Relaxed structures: CoGe

Shear strain was applied to CoGe between [001] and [110]. The strain is the decrease of the right angle between them, in hundredths of a radian. Only the atoms relaxed in the strained cells.

CoGe (P213), +1.8% shear strain between [001] and [110], relaxed in PBEsol (GPAW):
8
Lattice="0.0291 3.2353 -3.2353 0.0291 3.2353 3.2353 4.5755 0.0412 0" pbc="T T T"
Ge 1.579 2.669 -1.617
Co 3.964 3.268 -0.893
Co 1.703 4.866 -0.716
Co 0.643 0.901 -0.004
Ge 3.895 5.475 0
Ge 3.033 1.646 0.584
Ge 0.76 3.243 1.034
Co 2.957 3.98 1.614

CoGe (P213), +3.6% shear strain between [001] and [110], relaxed in PBEsol (GPAW):
8
Lattice="0.0582 3.2353 -3.2353 0.0582 3.2353 3.2353 4.5755 0.0824 0" pbc="T T T"
Ge 1.601 2.687 -1.617
Co 3.987 3.299 -0.89
Co 1.751 4.878 -0.712
Co 0.653 0.906 -0.009
Ge 3.945 5.512 0
Ge 3.048 1.674 0.584
Ge 0.79 3.252 1.033
Co 2.993 4.003 1.61

CoGe (P213), +5.4% shear strain between [001] and [110], relaxed in PBEsol (GPAW):
8
Lattice="0.0874 3.2353 -3.2353 0.0874 3.2353 3.2353 4.5755 0.1235 0" pbc="T T T"
Ge 1.623 2.706 -1.617
Co 4.009 3.33 -0.887
Co 1.799 4.892 -0.707
Co 0.664 0.912 -0.013
Ge 3.995 5.549 0
Ge 3.063 1.701 0.584
Ge 0.819 3.261 1.033
Co 3.029 4.026 1.607
